Relaxed structures: Co2AgAl

Films of Co2AgAl with (11-20) faces were cut to different thicknesses. Each has the bulk's composition, and bare surfaces. The in-plane lattice was held at the bulk's, and all atoms relaxed.

Co2AgAl (P3m1), spin-polarized, relaxed in r2SCAN:
{"group": "P3m1", "cell": {"a": 2.711, "c": 8.434}, "sites": [["Ag", "1b", "1/3", "2/3", 0.4964], ["Al", "1a", 0, 0, 0.7719], ["Co", "1b", "1/3", "2/3", 0.0068], ["Co", "1c", "2/3", "1/3", 0.225]]}

Co2AgAl (P3m1), spin-polarized, relaxed in PBEsol:
{"group": "P3m1", "cell": {"a": 2.698, "c": 8.295}, "sites": [["Ag", "1b", "1/3", "2/3", 0.4959], ["Al", "1a", 0, 0, 0.7733], ["Co", "1b", "1/3", "2/3", 0.0061], ["Co", "1c", "2/3", "1/3", 0.2247]]}

The (11-20) surface of Co2AgAl (P3m1), 4.0 Å film, spin-polarized, relaxed in r2SCAN:
12
Lattice="8.4345 0 0 0 4.6948 0 0 0 15.6989" pbc="T T F"
Ag 4.234 2.411 6.372
Al 1.894 3.847 6.385
Co 6.492 0.892 6.741
Co 8.424 2.283 6.741
Ag 4.188 0.02 7.849
Al 2.047 1.474 7.849
Co 6.518 3.152 7.849
Co 8.417 4.657 7.849
Co 6.492 0.892 8.958
Co 8.424 2.283 8.958
Ag 4.234 2.411 9.327
Al 1.894 3.847 9.314

The (11-20) surface of Co2AgAl (P3m1), 4.0 Å film, spin-polarized, relaxed in PBEsol:
12
Lattice="8.2947 0 0 0 4.6735 0 0 0 15.6989" pbc="T T F"
Ag 4.157 2.383 6.395
Al 1.841 3.836 6.39
Co 6.396 0.899 6.784
Co 8.273 2.263 6.752
Al 2.019 1.466 7.849
Co 6.402 3.195 7.849
Co 0.041 4.618 7.849
Ag 4.119 4.673 7.849
Co 6.396 0.899 8.915
Co 8.273 2.263 8.947
Ag 4.157 2.383 9.304
Al 1.841 3.836 9.309

The (11-20) surface of Co2AgAl (P3m1), 5.4 Å film, spin-polarized, relaxed in r2SCAN:
16
Lattice="8.4345 0 0 0 4.6948 0 0 0 17.0484" pbc="T T F"
Ag 4.256 2.39 6.346
Al 1.907 3.811 6.442
Co 6.498 0.94 6.879
Co 8.407 2.346 6.877
Ag 4.187 0.005 7.717
Al 2.011 1.441 7.74
Co 8.413 4.656 7.814
Co 6.494 3.189 7.851
Co 6.494 0.842 9.198
Co 8.413 2.308 9.234
Ag 4.187 2.353 9.332
Al 2.011 3.788 9.309
Co 6.498 3.288 10.169
Co 8.407 4.694 10.172
Al 1.907 1.463 10.606
Ag 4.256 0.043 10.703

The (11-20) surface of Co2AgAl (P3m1), 5.4 Å film, spin-polarized, relaxed in PBEsol:
16
Lattice="8.2947 0 0 0 4.6735 0 0 0 17.0484" pbc="T T F"
Ag 4.17 2.352 6.361
Al 1.85 3.778 6.388
Co 8.275 2.326 6.944
Co 6.407 0.987 6.983
Ag 4.11 4.65 7.722
Al 1.986 1.424 7.761
Co 6.364 3.245 7.833
Co 0.018 4.606 7.776
Co 6.364 0.908 9.215
Co 0.018 2.269 9.273
Ag 4.11 2.313 9.326
Al 1.986 3.761 9.287
Co 6.407 3.324 10.066
Co 8.275 4.663 10.104
Ag 4.17 0.015 10.687
Al 1.85 1.442 10.66

The (11-20) surface of Co2AgAl (P3m1), 6.7 Å film, spin-polarized, relaxed in r2SCAN:
20
Lattice="8.4345 0 0 0 4.6948 0 0 0 18.3978" pbc="T T F"
Ag 4.274 2.367 6.276
Al 1.888 3.836 6.375
Co 6.508 0.987 6.921
Co 8.41 2.396 6.885
Al 2.022 1.463 7.712
Ag 4.178 4.665 7.665
Co 8.429 4.675 7.92
Co 6.512 3.24 7.982
Co 6.446 0.73 9.199
Co 8.393 2.246 9.199
Ag 4.203 2.314 9.199
Al 1.949 3.791 9.199
Co 6.512 3.24 10.416
Co 8.429 4.675 10.477
Al 2.022 1.463 10.686
Ag 4.178 4.665 10.733
Co 6.508 0.987 11.477
Co 8.41 2.396 11.512
Al 1.888 3.836 12.023
Ag 4.274 2.367 12.122

The (11-20) surface of Co2AgAl (P3m1), 6.7 Å film, spin-polarized, relaxed in PBEsol:
20
Lattice="8.2947 0 0 0 4.6735 0 0 0 18.3978" pbc="T T F"
Ag 4.165 2.344 6.304
Al 1.816 3.82 6.34
Co 6.401 1 6.948
Co 8.258 2.349 6.882
Al 1.991 1.464 7.72
Ag 4.126 4.633 7.682
Co 0.001 4.669 7.897
Co 6.416 3.2 7.987
Co 6.394 0.771 9.199
Ag 4.145 2.295 9.199
Co 8.285 2.266 9.199
Al 1.922 3.796 9.199
Co 6.416 3.2 10.411
Co 0.001 4.669 10.501
Al 1.991 1.464 10.678
Ag 4.126 4.633 10.716
Co 6.401 1 11.45
Co 8.258 2.349 11.516
Ag 4.165 2.344 12.093
Al 1.816 3.82 12.058

The (11-20) surface of Co2AgAl (P3m1), 8.1 Å film, spin-polarized, relaxed in r2SCAN:
24
Lattice="8.4345 0 0 0 4.6948 0 0 0 19.7473" pbc="T T F"
Ag 4.264 2.344 6.226
Al 1.891 3.842 6.353
Co 8.411 2.439 6.942
Co 6.504 1.054 7.046
Ag 4.183 4.642 7.605
Al 2.03 1.465 7.697
Co 0.002 0.023 7.923
Co 6.517 3.295 8.007
Ag 4.205 2.282 9.144
Al 1.95 3.786 9.172
Co 6.479 0.749 9.339
Co 8.389 2.248 9.283
Co 6.479 3.097 10.408
Co 8.389 4.595 10.464
Al 1.95 1.438 10.575
Ag 4.205 4.63 10.604
Co 6.517 0.948 11.741
Co 0.002 2.37 11.824
Ag 4.183 2.295 12.142
Al 2.03 3.813 12.05
Co 6.504 3.402 12.701
Co 8.411 0.092 12.805
Al 1.891 1.494 13.394
Ag 4.264 4.691 13.521

The (11-20) surface of Co2AgAl (P3m1), 8.1 Å film, spin-polarized, relaxed in PBEsol:
24
Lattice="8.2947 0 0 0 4.6735 0 0 0 19.7473" pbc="T T F"
Ag 4.144 2.31 6.266
Al 1.775 3.811 6.34
Co 8.25 2.387 6.997
Co 6.37 1.057 7.099
Ag 4.097 4.597 7.624
Al 1.988 1.451 7.699
Co 0.008 0.004 7.919
Co 6.405 3.281 8.023
Ag 4.175 2.259 9.15
Al 1.95 3.782 9.162
Co 6.438 0.83 9.325
Co 0.021 2.272 9.315
Co 6.438 3.167 10.423
Co 0.021 4.609 10.433
Al 1.95 1.446 10.585
Ag 4.175 4.596 10.598
Co 6.405 0.945 11.724
Co 0.008 2.341 11.828
Al 1.988 3.787 12.048
Ag 4.097 2.26 12.124
Co 6.37 3.394 12.648
Co 8.25 0.05 12.75
Al 1.775 1.474 13.407
Ag 4.144 4.647 13.481
